Relaxed structures: MgAl2S4

In MgAl2S4, one Al atom in 8 (4-fold site) was replaced by Ge or Hg. All runs used one cell of 28 atoms, in which the atoms and the lattice relaxed.

Ge substituting for Al (4-fold site) in MgAl2S4 (Pnma), 1 in 8, relaxed in PBEsol (VASP):
28
Lattice="-5.9607 -0.0033 0 0 0 -7.1838 -0.0068 -12.468 0" pbc="T T T"
Al -5.967 -12.452 -7.17
S -4.552 -10.478 -7.162
Al -2.985 -6.24 -7.181
S -4.397 -4.26 -7.161
S -1.345 -2.013 -7.106
Al -3.518 -11.387 -5.388
S -1.271 -11.395 -5.388
Mg -0.011 -9.148 -5.388
S -4.346 -7.166 -5.388
Al -5.434 -5.168 -5.388
S -1.719 -5.19 -5.388
Mg -3 -2.935 -5.388
S -4.582 -0.914 -5.388
S -1.345 -2.013 -3.67
Al -5.967 -12.452 -3.606
S -4.552 -10.478 -3.614
S -1.571 -8.216 -3.566
Al -2.985 -6.24 -3.595
S -4.397 -4.26 -3.614
S -1.341 -11.498 -1.796
Mg -3.004 -9.543 -1.796
S -4.256 -7.286 -1.796
Al -0.542 -7.297 -1.796
S -1.632 -5.301 -1.796
Mg -5.952 -3.339 -1.796
S -4.834 -1.059 -1.796
Ge -2.439 -1.119 -1.796
S -1.571 -8.216 -0.026

Hg substituting for Al (4-fold site) in MgAl2S4 (Pnma), 1 in 8, relaxed in PBEsol (VASP):
28
Lattice="-6.009 0.0022 0 0 0 -7.1006 0.0042 -12.5499 0" pbc="T T T"
Al -0.045 -12.484 -7.099
S -4.581 -10.533 -7.083
Al -2.989 -6.283 -7.095
S -4.41 -4.305 -7.088
S -1.265 -2.045 -6.934
Al -3.539 -11.464 -5.325
S -1.285 -11.437 -5.325
Mg -5.993 -9.2 -5.325
S -4.368 -7.207 -5.325
Al -5.471 -5.214 -5.325
S -1.716 -5.217 -5.325
Mg -3.056 -2.961 -5.325
S -4.616 -0.896 -5.325
S -1.265 -2.045 -3.717
Al -0.045 -12.484 -3.552
S -4.581 -10.533 -3.567
Al -2.989 -6.283 -3.555
S -4.41 -4.305 -3.563
S -1.566 -8.252 -3.538
S -1.337 -11.517 -1.775
Mg -2.982 -9.604 -1.775
S -4.27 -7.34 -1.775
Al -0.518 -7.34 -1.775
S -1.62 -5.342 -1.775
Mg -5.987 -3.383 -1.775
Hg -2.622 -1.227 -1.775
S -4.97 -1.064 -1.775
S -1.566 -8.252 -0.012
